Relaxed structures: PtCuNi

In PtCuNi, every Ni atom was replaced by Ti, Ga or In. Each began in the structure of PtCuNi, and the atoms and the lattice relaxed within its symmetry.

PtCuNi (F-43m), spin-polarized, relaxed in r2SCAN (GPAW):
{"group": "F-43m", "cell": {"a": 5.608}, "sites": [["Cu", "4b", 0, 0, 0.5], ["Ni", "4d", 0.25, 0.25, 0.75], ["Pt", "4c", 0.25, 0.25, 0.25]]}

PtCuIn (F-43m), relaxed in r2SCAN (GPAW):
{"group": "F-43m", "cell": {"a": 5.959}, "sites": [["Cu", "4b", 0, 0, 0.5], ["In", "4d", 0.25, 0.25, 0.75], ["Pt", "4c", 0.25, 0.25, 0.25]]}

PtCuIn (F-43m), relaxed in PBE (SIESTA):
{"group": "F-43m", "cell": {"a": 6.032}, "sites": [["Cu", "4b", 0, 0, 0.5], ["In", "4d", 0.25, 0.25, 0.75], ["Pt", "4c", 0.25, 0.25, 0.25]]}

PtCuGa (F-43m), held on the lattice of PtCuNi, relaxed in PBEsol (VASP):
{"group": "F-43m", "cell": {"a": 5.548}, "sites": [["Cu", "4b", 0, 0, 0.5], ["Ga", "4c", 0.25, 0.25, 0.25], ["Pt", "4d", 0.25, 0.25, 0.75]]}
